Relaxed structures: FeRu3Ga12

Biaxial strain was applied to FeRu3Ga12 in the (001) plane. Positive strain is tensile. Indices refer to the conventional cell of the ordered crystal (Amm2). On the tetragonal axes of the simpler crystal in which Fe and Ru aren't told apart, (001) is of the type {110}. The atoms and the rest of the lattice relaxed, so that the only stress is the imposed one.

FeRu3Ga12 (Amm2), relaxed in HISS:
{"group": "Amm2", "cell": {"a": 6.603, "b": 8.989, "c": 9.012}, "sites": [["Fe", "2a", 0, 0, 0.1585], ["Ga", "4c", 0.259, 0, 0.3391], ["Ga", "4c", 0.2619, 0, 0.6523], ["Ga", "4d", 0, 0.2439, 0.2513], ["Ga", "4e", 0.5, 0.2489, 0.7486], ["Ga", "8f", 0.2318, 0.1518, 0.0051], ["Ru", "2a", 0, 0, 0.8429], ["Ru", "4e", 0.5, 0.1593, 0.4979]]}

FeRu3Ga12 (Amm2), +1.2% biaxial strain in the (001) plane, relaxed in HSE06:
{"group": "Amm2", "cell": {"a": 6.725, "b": 9.144, "c": 9.002}, "sites": [["Fe", "2a", 0, 0, 0.1592], ["Ga", "4c", 0.2605, 0, 0.3385], ["Ga", "4c", 0.263, 0, 0.6533], ["Ga", "4d", 0, 0.244, 0.2514], ["Ga", "4e", 0.5, 0.249, 0.7489], ["Ga", "8f", 0.2323, 0.1524, 0.0044], ["Ru", "2a", 0, 0, 0.8427], ["Ru", "4e", 0.5, 0.1591, 0.4983]]}

FeRu3Ga12 (Amm2), +1.2% biaxial strain in the (001) plane, relaxed in PBEsol:
{"group": "Amm2", "cell": {"a": 6.702, "b": 9.111, "c": 8.985}, "sites": [["Fe", "2a", 0, 0, 0.1582], ["Ga", "4c", 0.2612, 0, 0.3371], ["Ga", "4c", 0.2625, 0, 0.6538], ["Ga", "4d", 0, 0.2427, 0.2527], ["Ga", "4e", 0.5, 0.2482, 0.7489], ["Ga", "8f", 0.2321, 0.1538, 0.0045], ["Ru", "2a", 0, 0, 0.8432], ["Ru", "4e", 0.5, 0.1581, 0.4978]]}

FeRu3Ga12 (Amm2), +1.2% biaxial strain in the (001) plane, relaxed in r2SCAN:
{"group": "Amm2", "cell": {"a": 6.75, "b": 9.129, "c": 9.003}, "sites": [["Fe", "2a", 0, 0, 0.1599], ["Ga", "4c", 0.2614, 0, 0.3383], ["Ga", "4c", 0.2635, 0, 0.6531], ["Ga", "4d", 0, 0.2427, 0.2525], ["Ga", "4e", 0.5, 0.2491, 0.7485], ["Ga", "8f", 0.2314, 0.1527, 0.0045], ["Ru", "2a", 0, 0, 0.8417], ["Ru", "4e", 0.5, 0.1597, 0.4979]]}

FeRu3Ga12 (Amm2), +2.4% biaxial strain in the (001) plane, relaxed in HSE06:
{"group": "Amm2", "cell": {"a": 6.804, "b": 9.252, "c": 8.946}, "sites": [["Fe", "2a", 0, 0, 0.1599], ["Ga", "4c", 0.2615, 0, 0.3382], ["Ga", "4c", 0.2644, 0, 0.6541], ["Ga", "4d", 0, 0.2443, 0.2512], ["Ga", "4e", 0.5, 0.2494, 0.7489], ["Ga", "8f", 0.2323, 0.1524, 0.004], ["Ru", "2a", 0, 0, 0.8424], ["Ru", "4e", 0.5, 0.1589, 0.4985]]}

FeRu3Ga12 (Amm2), +2.4% biaxial strain in the (001) plane, relaxed in PBEsol:
{"group": "Amm2", "cell": {"a": 6.782, "b": 9.219, "c": 8.925}, "sites": [["Fe", "2a", 0, 0, 0.1589], ["Ga", "4c", 0.2621, 0, 0.3369], ["Ga", "4c", 0.2641, 0, 0.6547], ["Ga", "4d", 0, 0.2428, 0.2526], ["Ga", "4e", 0.5, 0.2487, 0.7488], ["Ga", "8f", 0.2322, 0.154, 0.004], ["Ru", "2a", 0, 0, 0.8429], ["Ru", "4e", 0.5, 0.1578, 0.498]]}

FeRu3Ga12 (Amm2), +2.4% biaxial strain in the (001) plane, relaxed in r2SCAN:
{"group": "Amm2", "cell": {"a": 6.83, "b": 9.237, "c": 8.944}, "sites": [["Fe", "2a", 0, 0, 0.1607], ["Ga", "4c", 0.2623, 0, 0.3381], ["Ga", "4c", 0.2648, 0, 0.6538], ["Ga", "4d", 0, 0.2428, 0.2524], ["Ga", "4e", 0.5, 0.2495, 0.7484], ["Ga", "8f", 0.2314, 0.1528, 0.0041], ["Ru", "2a", 0, 0, 0.8413], ["Ru", "4e", 0.5, 0.1595, 0.498]]}

FeRu3Ga12 (Amm2), +3.6% biaxial strain in the (001) plane, relaxed in HSE06:
{"group": "Amm2", "cell": {"a": 6.884, "b": 9.361, "c": 8.894}, "sites": [["Fe", "2a", 0, 0, 0.1605], ["Ga", "4c", 0.2624, 0, 0.3379], ["Ga", "4c", 0.2657, 0, 0.6549], ["Ga", "4d", 0, 0.2448, 0.2509], ["Ga", "4e", 0.5, 0.2497, 0.7489], ["Ga", "8f", 0.2322, 0.1524, 0.0037], ["Ru", "2a", 0, 0, 0.842], ["Ru", "4e", 0.5, 0.1586, 0.4987]]}

FeRu3Ga12 (Amm2), +3.6% biaxial strain in the (001) plane, relaxed in PBEsol:
{"group": "Amm2", "cell": {"a": 6.861, "b": 9.327, "c": 8.867}, "sites": [["Fe", "2a", 0, 0, 0.1597], ["Ga", "4c", 0.263, 0, 0.3367], ["Ga", "4c", 0.2654, 0, 0.6555], ["Ga", "4d", 0, 0.2429, 0.2525], ["Ga", "4e", 0.5, 0.2492, 0.7487], ["Ga", "8f", 0.2321, 0.1543, 0.0036], ["Ru", "2a", 0, 0, 0.8426], ["Ru", "4e", 0.5, 0.1575, 0.4981]]}

FeRu3Ga12 (Amm2), +3.6% biaxial strain in the (001) plane, relaxed in r2SCAN:
{"group": "Amm2", "cell": {"a": 6.911, "b": 9.346, "c": 8.89}, "sites": [["Fe", "2a", 0, 0, 0.1615], ["Ga", "4c", 0.2632, 0, 0.3379], ["Ga", "4c", 0.266, 0, 0.6544], ["Ga", "4d", 0, 0.243, 0.2524], ["Ga", "4e", 0.5, 0.2498, 0.7484], ["Ga", "8f", 0.2313, 0.153, 0.0038], ["Ru", "2a", 0, 0, 0.8409], ["Ru", "4e", 0.5, 0.1591, 0.4982]]}

FeRu3Ga12 (Amm2), +3.6% biaxial strain in the (001) plane, relaxed in HISS:
{"group": "Amm2", "cell": {"a": 6.84, "b": 9.314, "c": 8.844}, "sites": [["Fe", "2a", 0, 0, 0.1604], ["Ga", "4c", 0.2621, 0, 0.3382], ["Ga", "4c", 0.2663, 0, 0.6548], ["Ga", "4d", 0, 0.2458, 0.2501], ["Ga", "4e", 0.5, 0.2499, 0.2487], ["Ga", "8f", 0.2318, 0.1517, 0.0042], ["Ru", "2a", 0, 0, 0.8419], ["Ru", "4e", 0.5, 0.1587, 0.4987]]}

FeRu3Ga12 (Amm2), +3.6% biaxial strain in the (001) plane, other dimensions held, relaxed in HSE06:
{"group": "Amm2", "cell": {"a": 6.884, "b": 9.361, "c": 9.062}, "sites": [["Fe", "2a", 0, 0, 0.1606], ["Ga", "4c", 0.262, 0, 0.3392], ["Ga", "4c", 0.2655, 0, 0.6542], ["Ga", "4d", 0, 0.2449, 0.2504], ["Ga", "4e", 0.5, 0.2499, 0.2489], ["Ga", "8f", 0.2316, 0.1521, 0.0036], ["Ru", "2a", 0, 0, 0.842], ["Ru", "4e", 0.5, 0.1595, 0.4989]]}

FeRu3Ga12 (Amm2), +3.6% biaxial strain in the (001) plane, other dimensions held, relaxed in PBEsol:
{"group": "Amm2", "cell": {"a": 6.861, "b": 9.327, "c": 9.05}, "sites": [["Fe", "2a", 0, 0, 0.1598], ["Ga", "4c", 0.2627, 0, 0.3379], ["Ga", "4c", 0.2652, 0, 0.6549], ["Ga", "4d", 0, 0.2432, 0.252], ["Ga", "4e", 0.5, 0.2495, 0.7488], ["Ga", "8f", 0.2314, 0.1538, 0.0035], ["Ru", "2a", 0, 0, 0.8425], ["Ru", "4e", 0.5, 0.1586, 0.4983]]}

FeRu3Ga12 (Amm2), +3.6% biaxial strain in the (001) plane, other dimensions held, relaxed in r2SCAN:
{"group": "Amm2", "cell": {"a": 6.911, "b": 9.346, "c": 9.065}, "sites": [["Fe", "2a", 0, 0, 0.1616], ["Ga", "4c", 0.2629, 0, 0.3391], ["Ga", "4c", 0.2659, 0, 0.6538], ["Ga", "4d", 0, 0.2432, 0.2518], ["Ga", "4e", 0.5, 0.2498, 0.2484], ["Ga", "8f", 0.2307, 0.1525, 0.0036], ["Ru", "2a", 0, 0, 0.8408], ["Ru", "4e", 0.5, 0.1602, 0.4984]]}
